Relaxed structures: Co2FeSi

In Co2FeSi, one Co atom in 16 was replaced by Al, Ru or Rh. All runs used one cell of 32 atoms, in which the atoms and the lattice relaxed.

Al substituting for Co in Co2FeSi (Fm-3m), 1 in 16, spin-polarized, relaxed in PBEsol (our DFT code):
{"group": "F-43m", "cell": {"a": 11.139}, "sites": [["Al", "4a", 0, 0, 0], ["Co", "4b", 0, 0, 0.5], ["Co", "4c", 0.25, 0.25, 0.25], ["Co", "4d", 0.25, 0.25, 0.75], ["Co", "24f", 0, 0, 0.2462], ["Co", "24g", 0.0007, 0.25, 0.75], ["Fe", "16e", 0.1227, 0.1227, 0.6227], ["Fe", "16e", 0.1267, 0.1267, 0.1267], ["Si", "16e", 0.1249, 0.1249, 0.3751], ["Si", "16e", 0.131, 0.131, 0.869]]}

Al substituting for Co in Co2FeSi (Fm-3m), 1 in 16, spin-polarized, relaxed in r2SCAN (VASP):
{"group": "F-43m", "cell": {"a": 11.247}, "sites": [["Al", "4a", 0, 0, 0], ["Co", "4b", 0, 0, 0.5], ["Co", "4c", 0.25, 0.25, 0.25], ["Co", "4d", 0.25, 0.25, 0.75], ["Co", "24f", 0, 0, 0.2476], ["Co", "24g", 0.0007, 0.25, 0.75], ["Fe", "16e", 0.124, 0.124, 0.624], ["Fe", "16e", 0.1269, 0.1269, 0.1269], ["Si", "16e", 0.1251, 0.1251, 0.3749], ["Si", "16e", 0.1296, 0.1296, 0.8704]]}

Ru substituting for Co in Co2FeSi (Fm-3m), 1 in 16, spin-polarized, relaxed in PBEsol (our DFT code):
{"group": "F-43m", "cell": {"a": 11.148}, "sites": [["Co", "4b", 0, 0, 0.5], ["Co", "4c", 0.25, 0.25, 0.25], ["Co", "4d", 0.25, 0.25, 0.75], ["Co", "24f", 0, 0, 0.2503], ["Co", "24g", 0.0003, 0.25, 0.75], ["Fe", "16e", 0.1246, 0.1246, 0.6246], ["Fe", "16e", 0.1284, 0.1284, 0.1284], ["Ru", "4a", 0, 0, 0], ["Si", "16e", 0.1242, 0.1242, 0.3758], ["Si", "16e", 0.1267, 0.1267, 0.8733]]}

Ru substituting for Co in Co2FeSi (Fm-3m), 1 in 16, spin-polarized, relaxed in r2SCAN (VASP):
{"group": "F-43m", "cell": {"a": 11.242}, "sites": [["Co", "4b", 0, 0, 0.5], ["Co", "4c", 0.25, 0.25, 0.25], ["Co", "4d", 0.25, 0.25, 0.75], ["Co", "24f", 0, 0, 0.2512], ["Co", "24g", 0.0003, 0.25, 0.75], ["Fe", "16e", 0.1249, 0.1249, 0.6249], ["Fe", "16e", 0.128, 0.128, 0.128], ["Ru", "4a", 0, 0, 0], ["Si", "16e", 0.1245, 0.1245, 0.3755], ["Si", "16e", 0.1261, 0.1261, 0.8739]]}

Rh substituting for Co in Co2FeSi (Fm-3m), 1 in 16, spin-polarized, relaxed in PBEsol (our DFT code):
{"group": "F-43m", "cell": {"a": 11.146}, "sites": [["Co", "4b", 0, 0, 0.5], ["Co", "4c", 0.25, 0.25, 0.25], ["Co", "4d", 0.25, 0.25, 0.75], ["Co", "24f", 0, 0, 0.2493], ["Co", "24g", 0.0011, 0.25, 0.75], ["Fe", "16e", 0.1243, 0.1243, 0.6243], ["Fe", "16e", 0.1296, 0.1296, 0.1296], ["Rh", "4a", 0, 0, 0], ["Si", "16e", 0.1242, 0.1242, 0.3758], ["Si", "16e", 0.1272, 0.1272, 0.8728]]}

Rh substituting for Co in Co2FeSi (Fm-3m), 1 in 16, spin-polarized, relaxed in r2SCAN (VASP):
{"group": "F-43m", "cell": {"a": 11.25}, "sites": [["Co", "4b", 0, 0, 0.5], ["Co", "4c", 0.25, 0.25, 0.25], ["Co", "4d", 0.25, 0.25, 0.75], ["Co", "24f", 0, 0, 0.2504], ["Co", "24g", 0.0001, 0.25, 0.75], ["Fe", "16e", 0.1249, 0.1249, 0.6249], ["Fe", "16e", 0.1285, 0.1285, 0.1285], ["Rh", "4a", 0, 0, 0], ["Si", "16e", 0.1242, 0.1242, 0.3758], ["Si", "16e", 0.1269, 0.1269, 0.8731]]}
